Relaxed structures: HfZrCN

In HfZrCN, every N atom was replaced by O or As. Each began in the structure of HfZrCN, and the atoms and the lattice relaxed within its symmetry.

HfZrCN (P3m1), relaxed in RPBE (SIESTA):
{"group": "P3m1", "cell": {"a": 3.238, "c": 5.582}, "sites": [["C", "1a", 0, 0, 0.9979], ["Hf", "1c", "2/3", "1/3", 0.7547], ["N", "1a", 0, 0, 0.5035], ["Zr", "1b", "1/3", "2/3", 0.2439]]}

HfZrCO (P3m1), relaxed in PBE (Quantum ESPRESSO):
{"group": "P3m1", "cell": {"a": 3.204, "c": 5.633}, "sites": [["C", "1a", 0, 0, 0.9961], ["Hf", "1c", "2/3", "1/3", 0.7696], ["O", "1a", 0, 0, 0.5032], ["Zr", "1b", "1/3", "2/3", 0.2311]]}

HfZrCAs (P3m1), relaxed in PBE (Quantum ESPRESSO):
{"group": "P3m1", "cell": {"a": 3.431, "c": 6.406}, "sites": [["As", "1a", 0, 0, 0.5019], ["C", "1a", 0, 0, 0.9969], ["Hf", "1c", "2/3", "1/3", 0.8054], ["Zr", "1b", "1/3", "2/3", 0.1958]]}

HfZrCAs (P3m1), relaxed in r2SCAN (our DFT code):
{"group": "P3m1", "cell": {"a": 3.441, "c": 6.318}, "sites": [["As", "1a", 0, 0, 0.5026], ["C", "1a", 0, 0, 0.9963], ["Hf", "1c", "2/3", "1/3", 0.802], ["Zr", "1b", "1/3", "2/3", 0.1992]]}

HfZrCAs (P3m1), relaxed in RPBE (SIESTA):
{"group": "P3m1", "cell": {"a": 3.452, "c": 6.468}, "sites": [["As", "1a", 0, 0, 0.5022], ["C", "1a", 0, 0, 0.9969], ["Hf", "1c", "2/3", "1/3", 0.8063], ["Zr", "1b", "1/3", "2/3", 0.1946]]}

HfZrCO (P3m1), held on the lattice of HfZrCN, relaxed in PBEsol (our DFT code):
{"group": "P3m1", "cell": {"a": 3.189, "c": 5.484}, "sites": [["C", "1a", 0, 0, 0.9962], ["Hf", "1c", "2/3", "1/3", 0.7666], ["O", "1a", 0, 0, 0.502], ["Zr", "1b", "1/3", "2/3", 0.2351]]}

HfZrCO (P3m1), held on the lattice of HfZrCN, relaxed in PBE (Quantum ESPRESSO):
{"group": "P3m1", "cell": {"a": 3.217, "c": 5.539}, "sites": [["C", "1a", 0, 0, 0.9964], ["Hf", "1c", "2/3", "1/3", 0.7681], ["O", "1a", 0, 0, 0.5028], ["Zr", "1b", "1/3", "2/3", 0.2327]]}
